Relaxed structures: Y2SnTe4

In Y2SnTe4, every Te atom was replaced by S or Se. Each began in the structure of Y2SnTe4, and the atoms and the lattice relaxed within its symmetry.

Y2SnTe4 (C2/m), relaxed in HSE06 (our DFT code):
{"group": "C2/m", "cell": {"a": 16.529, "b": 4.397, "c": 7.633, "beta": 115.56}, "sites": [["Sn", "2a", 0, 0, 0], ["Te", "4i", 0.1258, 0, 0.4542], ["Te", "4i", 0.1393, 0.5, 0.9877], ["Y", "4i", 0.2371, 0.5, 0.7222]]}

Y2SnTe4 (C2/m), relaxed in LDA (CP2K):
{"group": "C2/m", "cell": {"a": 16.146, "b": 4.297, "c": 7.429, "beta": 115.67}, "sites": [["Sn", "2a", 0, 0, 0], ["Te", "4i", 0.1227, 0, 0.4605], ["Te", "4i", 0.1368, 0.5, 0.9778], ["Y", "4i", 0.2412, 0.5, 0.7237]]}

Y2SnS4 (C2/m), relaxed in PBEsol (our DFT code):
{"group": "C2/m", "cell": {"a": 14.769, "b": 3.946, "c": 6.836, "beta": 115.51}, "sites": [["S", "4i", 0.1332, 0, 0.4489], ["S", "4i", 0.1455, 0.5, 0.0042], ["Sn", "2a", 0, 0, 0], ["Y", "4i", 0.2274, 0.5, 0.7196]]}

Y2SnS4 (C2/m), relaxed in r2SCAN (our DFT code):
{"group": "C2/m", "cell": {"a": 14.942, "b": 3.996, "c": 6.906, "beta": 115.64}, "sites": [["S", "4i", 0.134, 0, 0.4504], ["S", "4i", 0.1455, 0.5, 0.0029], ["Sn", "2a", 0, 0, 0], ["Y", "4i", 0.2276, 0.5, 0.7197]]}

Y2SnS4 (C2/m), relaxed in LDA (CP2K):
{"group": "C2/m", "cell": {"a": 14.526, "b": 3.909, "c": 6.761, "beta": 115.01}, "sites": [["S", "4i", 0.132, 0, 0.4489], ["S", "4i", 0.1469, 0.5, 0.0086], ["Sn", "2a", 0, 0, 0], ["Y", "4i", 0.2257, 0.5, 0.7175]]}

Y2SnSe4 (C2/m), relaxed in PBEsol (our DFT code):
{"group": "C2/m", "cell": {"a": 15.362, "b": 4.09, "c": 7.091, "beta": 115.47}, "sites": [["Se", "4i", 0.1297, 0, 0.4516], ["Se", "4i", 0.1424, 0.5, 0.9963], ["Sn", "2a", 0, 0, 0], ["Y", "4i", 0.2318, 0.5, 0.7214]]}

Y2SnSe4 (C2/m), relaxed in LDA (CP2K):
{"group": "C2/m", "cell": {"a": 15.162, "b": 4.05, "c": 7.005, "beta": 115.27}, "sites": [["Se", "4i", 0.1284, 0, 0.4534], ["Se", "4i", 0.1422, 0.5, 0.9956], ["Sn", "2a", 0, 0, 0], ["Y", "4i", 0.2322, 0.5, 0.7206]]}
